Relaxed structures: InGaAl2O6

In InGaAl2O6, every In atom was replaced by Sc, Gd or Lu. Each began in the structure of InGaAl2O6, and the atoms and the lattice relaxed within its symmetry.

GdGaAl2O6 (Cm), held on the lattice of InGaAl2O6, spin-polarized, relaxed in PBEsol:
{"group": "Cm", "cell": {"a": 12.254, "b": 3.047, "c": 5.914, "beta": 103.12}, "sites": [["Al", "2a", 0.0966, 0, 0.8043], ["Al", "2a", 0.1651, 0.5, 0.3248], ["Ga", "2a", 0.333, 0, 0.6707], ["Gd", "2a", 0.4092, 0.5, 0.1843], ["O", "2a", 0.0101, 0.5, 0.7711], ["O", "2a", 0.0196, 0.5, 0.2786], ["O", "2a", 0.1652, 0, 0.5597], ["O", "2a", 0.1704, 0, 0.1115], ["O", "2a", 0.3134, 0.5, 0.85], ["O", "2a", 0.3174, 0.5, 0.445]]}
